SmYAu2Bi4 (P4mm)

This crystal was derived from LaYAu2Bi4 (P4mm; itself made from LaAuSb2 by substitution) by replacing La by Sm.

The geometry is from PBEsol (VASP, 500 eV cutoff) under symmetry constraints. Values from the machine-learned potential MACE-MPA-0 follow a separate relaxation.

Computing times, on virtual CPUs of a shared server
Method | k-points | One run
PBEsol (VASP) | 8×8×4 | 6 min on 16 CPUs
MACE-MPA-0 | n/a | under 1 s on 1 CPU
One run is the wall time to compute the 8-atom cell from scratch, at fixed geometry with those k-points, plus any analysis of its bands, orbitals and charges, which differs between methods.

The density of states is a broadened average over interpolated bands, and can be 20% or more from the value at the Fermi level itself. PBEsol: The 4f electrons are frozen in the core as in Lu3+, so there are no 4f levels or moments; without U the 4f levels lie too near the Fermi level. The spins were started parallel, and another order may lie lower.

Property | Method and value
Formation energy (eV/atom) | PBEsol gives −0.588, MACE-MPA-0 gives −0.551
Spin moment per atom (μB) | PBEsol gives 0.70
Volume per atom (Å³) | PBEsol gives 25.63, MACE-MPA-0 gives 27.07
Bulk modulus (GPa) | MACE-MPA-0 gives 55
Density of states at E_F (states/eV per atom) | PBEsol gives 1.32

It has no band gap in PBEsol, and the states at the Fermi level are mainly Sm f.

At 0 K, MACE-MPA-0 finds a vibration that is very soft or unstable.

Tetragonal, P4mm (No. 99), with a = 4.626 Å, c = 9.578 Å
Y 1b (1/2, 1/2, 0.774)
Sm 1a (0, 0, 0.232)
Au 2c (0, 1/2, 0.995)
Bi 2c (0, 1/2, 0.505), 1a (0, 0, 0.803), 1b (1/2, 1/2, 0.191)